Computed properties of CaCoNiSb2 (I-4m2)

This crystal was derived from CaCoNiAs2 (I-4m2; itself made from SrNi2As2 by substitution) by replacing As by Sb.

How was it computed?
We optimised the atoms and lattice with plane-wave PBEsol in VASP, keeping the symmetry. We then ran r2SCAN (VASP) on the result. For comparison we relaxed it with the machine-learned potential MACE-MPA-0.

Computing times, on virtual CPUs of a shared server
Method | k-points | One run
PBEsol (VASP) | 9×9×9 | 3.6 min on 1 CPU
r2SCAN (VASP) | 9×9×9 | 15 min on 2 CPUs
MACE-MPA-0 | n/a | under 1 s on 1 CPU
One run is the wall time to compute the 5-atom cell from scratch, at fixed geometry with those k-points, plus any analysis of its bands, orbitals and charges, which differs between methods.

A machine-learned potential finds that this structure, once disturbed, distorts and gains at least 15 meV per atom. The density of states is a broadened average over interpolated bands, and can be 20% or more from the value at the Fermi level itself. Bulk CaCoNiSb2 was computed with parallel spins. At its relaxed geometry under PBEsol, the lower of two antiparallel starts ends within 15 meV per magnetic atom, so the true order is left open.

Where are the atoms?
data_CaCoNiSb2
_symmetry_space_group_name_H-M 'I-4m2'
_symmetry_Int_Tables_number 119
_cell_length_a 4.28
_cell_length_b 4.28
_cell_length_c 10.73
_cell_angle_alpha 90
_cell_angle_beta 90
_cell_angle_gamma 90
loop_
_atom_site_label
_atom_site_fract_x
_atom_site_fract_y
_atom_site_fract_z
Ca1 0 0 0
Co1 0 0.5 0.25
Ni1 0.5 0 0.25
Sb1 0 0 0.3641

What is known of its stability?
At 0 K, MACE-MPA-0 finds a vibration that is very soft or unstable.

What does the calculation predict?
Property | Method and value
Formation energy (eV/atom) | PBEsol gives −0.410, MACE-MPA-0 gives −0.369
Spin moment per atom (μB) | PBEsol gives 0.13, r2SCAN gives 0.30
Volume per atom (Å³) | PBEsol gives 19.65, MACE-MPA-0 gives 20.24
Density of states at E_F (states/eV per atom) | PBEsol gives 0.82, r2SCAN gives 0.48

It has no band gap in PBEsol, and the states at the Fermi level are mainly Co d and Ni d.